Trigonal W4S5Te3 from first principles

The starting structure is that of WS2 (P6_3/mmc), with 3/8 of the S replaced by Te in one ordered arrangement.

We optimised the atoms and lattice with plane-wave PBE+D3(BJ) in VASP, keeping the symmetry. For comparison we relaxed it with the machine-learned potential SevenNet-0+D3(BJ).

Computing times, on virtual CPUs of a shared server
Method | k-points | One run
PBE+D3(BJ) (VASP) | 9×9×1 | 9.7 min on 4 CPUs
HSE06 (VASP) | 5×5×1 | 9.3 min on 4 CPUs
SevenNet-0+D3(BJ) | n/a | under 1 s on 1 CPU
One run is the wall time to compute the 12-atom cell from scratch, at fixed geometry with those k-points, plus any analysis of its bands, orbitals and charges, which differs between methods.

The formation energy's elemental references include the S8 molecule.

data_W4S5Te3
_symmetry_space_group_name_H-M 'P3m1'
_symmetry_Int_Tables_number 156
_cell_length_a 3.273
_cell_length_b 3.273
_cell_length_c 25.505
_cell_angle_alpha 90
_cell_angle_beta 90
_cell_angle_gamma 120
loop_
_atom_site_label
_atom_site_fract_x
_atom_site_fract_y
_atom_site_fract_z
S1 0 0 0.3162
S2 0 0 0.806
S3 0.3333 0.6667 0.5713
S4 0 0 0.9263
S5 0.3333 0.6667 0.6913
Te1 0.3333 0.6667 0.0461
Te2 0 0 0.4514
Te3 0.3333 0.6667 0.1972
W1 0 0 0.1216
W2 0.3333 0.6667 0.3752
W3 0 0 0.6313
W4 0.3333 0.6667 0.8661

Method | Formation energy (eV/atom) | Volume per atom (Å³)
PBE+D3(BJ) | −0.549 | 19.72
SevenNet-0+D3(BJ) | −0.628 | 19.94

It has no band gap in PBE+D3(BJ). mBJ in the program VASP has no result, as it failed a test of convergence.

At 0 K, SevenNet-0+D3(BJ) finds it unstable, with imaginary vibration in a supercell of 48 atoms (down to 34i cm⁻¹).